Relaxed structures: Fe2CoNi4

Films of Fe2CoNi4 with (11-20) faces were cut to different thicknesses. Each has the bulk's composition, and bare surfaces. The in-plane lattice was held at the bulk's, and all atoms relaxed.

Fe2CoNi4 (R3m), spin-polarized, relaxed in r2SCAN:
{"group": "R3m", "cell": {"a": 2.483, "c": 43.028}, "sites": [["Co", "3a", 0, 0, 0.2864], ["Fe", "3a", 0, 0, 0.5704], ["Fe", "3a", 0, 0, 0.7148], ["Ni", "3a", 0, 0, 0.0003], ["Ni", "3a", 0, 0, 0.1427], ["Ni", "3a", 0, 0, 0.429], ["Ni", "3a", 0, 0, 0.8564]]}

The (11-20) surface of Fe2CoNi4 (R3m), 3.7 Å film, spin-polarized, relaxed in PBEsol:
21
Lattice="14.2336 0.0023 0 -0.4252 4.2364 0 0 0 15.4613" pbc="T T F"
Fe 3.679 3.898 6.548
Ni 10.132 0.324 6.593
Co 1.949 0.94 6.627
Ni 7.984 1.505 6.595
Ni 14.019 2.121 6.587
Ni 5.845 2.698 6.592
Fe 11.851 3.34 6.554
Ni 6.048 0.557 7.731
Fe 12.068 1.223 7.731
Fe 3.917 1.807 7.731
Ni 9.917 2.46 7.731
Co 1.694 3.073 7.731
Ni 7.771 3.625 7.731
Ni 13.792 4.232 7.731
Co 1.949 0.94 8.834
Ni 10.132 0.324 8.868
Ni 7.984 1.505 8.867
Ni 14.019 2.121 8.875
Ni 5.845 2.698 8.87
Fe 11.851 3.34 8.908
Fe 3.679 3.898 8.913

The (11-20) surface of Fe2CoNi4 (R3m), 3.7 Å film, spin-polarized, relaxed in r2SCAN:
21
Lattice="14.415 0.0064 0 -0.4294 4.2782 0 0 0 15.4613" pbc="T T F"
Fe 3.736 3.854 6.519
Ni 10.256 0.324 6.597
Co 1.975 1.029 6.618
Ni 8.085 1.496 6.588
Ni -0.209 2.201 6.602
Ni 5.936 2.686 6.595
Fe 11.98 3.384 6.551
Ni 14.381 0.05 7.731
Ni 6.128 0.503 7.731
Fe 12.22 1.253 7.731
Fe 3.986 1.753 7.731
Ni 10.021 2.491 7.731
Co 1.734 3.202 7.731
Ni 7.867 3.647 7.731
Co 1.975 1.029 8.843
Ni 10.256 0.324 8.864
Ni 8.085 1.496 8.873
Ni -0.209 2.201 8.859
Ni 5.936 2.686 8.866
Fe 11.98 3.384 8.91
Fe 3.736 3.854 8.942

The (11-20) surface of Fe2CoNi4 (R3m), 4.9 Å film, spin-polarized, relaxed in PBEsol:
28
Lattice="14.2336 0.0023 0 -0.4252 4.2364 0 0 0 16.692" pbc="T T F"
Fe 11.849 3.343 6.524
Fe 3.675 3.901 6.515
Ni 10.143 0.31 6.629
Ni 7.984 1.506 6.613
Ni 14.018 2.127 6.623
Ni 5.834 2.701 6.625
Co 1.943 0.943 6.671
Ni 6.038 0.567 7.661
Fe 12.067 1.227 7.697
Fe 3.918 1.797 7.685
Ni 9.924 2.443 7.667
Co 1.727 3.066 7.666
Ni 7.771 3.623 7.697
Ni 13.79 4.238 7.658
Ni 10.137 0.324 9.025
Co 1.94 0.948 9.026
Ni 7.984 1.504 8.995
Ni 14.002 2.12 9.034
Ni 5.825 2.685 9.031
Fe 11.855 3.345 8.995
Fe 3.705 3.915 9.007
Co 1.73 3.062 10.021
Ni 14.23 0.009 10.069
Ni 6.047 0.583 10.067
Ni 9.93 2.428 10.063
Ni 7.771 3.624 10.079
Fe 12.062 1.224 10.168
Fe 3.887 1.783 10.177

The (11-20) surface of Fe2CoNi4 (R3m), 4.9 Å film, spin-polarized, relaxed in r2SCAN:
28
Lattice="14.415 0.0064 0 -0.4294 4.2782 0 0 0 16.692" pbc="T T F"
Fe 3.691 3.756 6.402
Fe 12.008 3.449 6.466
Co 1.983 1.152 6.597
Ni 8.081 1.451 6.615
Ni 5.937 2.587 6.638
Ni 10.25 0.297 6.656
Ni -0.217 2.292 6.662
Ni 14.395 0.145 7.612
Ni 6.107 0.434 7.611
Ni 10.057 2.44 7.6
Fe 12.218 1.312 7.686
Fe 3.982 1.648 7.661
Co 1.751 3.323 7.667
Ni 7.871 3.567 7.693
Co 1.966 1.184 9.025
Ni 8.086 1.428 8.999
Fe 12.003 3.451 9.006
Fe 3.767 3.787 9.031
Ni 10.272 0.301 9.092
Ni 14.18 2.284 9.08
Ni 5.892 2.573 9.081
Ni -0.003 0.153 10.03
Ni 10.035 2.436 10.035
Ni 6.151 0.448 10.054
Co 1.768 3.291 10.095
Ni 7.866 3.59 10.076
Fe 12.223 1.31 10.226
Fe 3.906 1.617 10.29

The (11-20) surface of Fe2CoNi4 (R3m), 6.2 Å film, spin-polarized, relaxed in PBEsol:
35
Lattice="14.2336 0.0023 0 -0.4252 4.2364 0 0 0 17.9226" pbc="T T F"
Fe 11.848 3.33 6.5
Fe 3.674 3.905 6.496
Ni 10.127 0.318 6.607
Ni 7.984 1.513 6.614
Ni -0.213 2.116 6.605
Ni 5.849 2.709 6.606
Co 1.954 0.934 6.653
Ni 6.035 0.574 7.681
Fe 12.064 1.213 7.663
Fe 3.916 1.813 7.665
Ni 9.929 2.452 7.684
Co 1.717 3.062 7.693
Ni 7.772 3.631 7.708
Ni 13.787 4.223 7.69
Ni 10.137 0.325 8.961
Co 1.929 0.919 8.961
Ni 7.981 1.513 8.961
Ni 14.016 2.109 8.961
Ni 5.831 2.706 8.961
Fe 11.86 3.335 8.961
Fe 3.693 3.922 8.961
Ni 6.035 0.574 10.241
Ni 9.929 2.452 10.238
Co 1.717 3.062 10.23
Ni 7.772 3.631 10.215
Ni 13.787 4.223 10.232
Fe 12.064 1.213 10.26
Fe 3.916 1.813 10.257
Ni 10.127 0.318 11.315
Co 1.954 0.934 11.27
Ni 7.984 1.513 11.308
Ni -0.213 2.116 11.317
Ni 5.849 2.709 11.317
Fe 11.848 3.33 11.423
Fe 3.674 3.905 11.427

The (11-20) surface of Fe2CoNi4 (R3m), 6.2 Å film, spin-polarized, relaxed in r2SCAN:
35
Lattice="14.415 0.0064 0 -0.4294 4.2782 0 0 0 17.9226" pbc="T T F"
Fe 3.7 3.806 6.414
Fe 11.995 3.427 6.456
Ni 10.242 0.305 6.624
Co 1.987 1.088 6.607
Ni 8.087 1.472 6.6
Ni 14.182 2.261 6.625
Ni 5.952 2.648 6.611
Fe 12.213 1.284 7.647
Fe 3.999 1.71 7.638
Co 1.741 3.239 7.646
Ni 14.384 0.105 7.693
Ni 6.099 0.464 7.673
Ni 10.065 2.469 7.678
Ni 7.876 3.613 7.694
Ni 10.256 0.309 8.961
Co 1.941 1.066 8.961
Ni 8.086 1.466 8.961
Ni -0.216 2.227 8.961
Ni 5.936 2.64 8.961
Fe 12.006 3.417 8.961
Fe 3.745 3.809 8.961
Ni 14.384 0.105 10.229
Ni 6.099 0.464 10.25
Ni 10.065 2.469 10.244
Ni 7.876 3.613 10.229
Fe 12.213 1.284 10.276
Fe 3.999 1.71 10.285
Co 1.741 3.239 10.276
Ni 10.242 0.305 11.299
Co 1.987 1.088 11.315
Ni 8.087 1.472 11.323
Ni 14.182 2.261 11.298
Ni 5.952 2.648 11.311
Fe 11.995 3.427 11.466
Fe 3.7 3.806 11.509
